Relaxed structures: Ba2ZrTiO6

In Ba2ZrTiO6, every Ti atom was replaced by Sn or Hf. Each began in the structure of Ba2ZrTiO6, and the atoms and the lattice relaxed within its symmetry.

Ba2HfZrO6 (Fm-3m), relaxed in LDA (VASP):
{"group": "Fm-3m", "cell": {"a": 8.285}, "sites": [["Ba", "8c", 0.25, 0.25, 0.25], ["Hf", "4a", 0, 0, 0], ["O", "24e", 0, 0, 0.2487], ["Zr", "4b", 0, 0, 0.5]]}

Ba2HfZrO6 (Fm-3m), held on the lattice of Ba2ZrTiO6, relaxed in LDA (VASP):
{"group": "Fm-3m", "cell": {"a": 8.104}, "sites": [["Ba", "8c", 0.25, 0.25, 0.25], ["Hf", "4a", 0, 0, 0], ["O", "24e", 0, 0, 0.2488], ["Zr", "4b", 0, 0, 0.5]]}
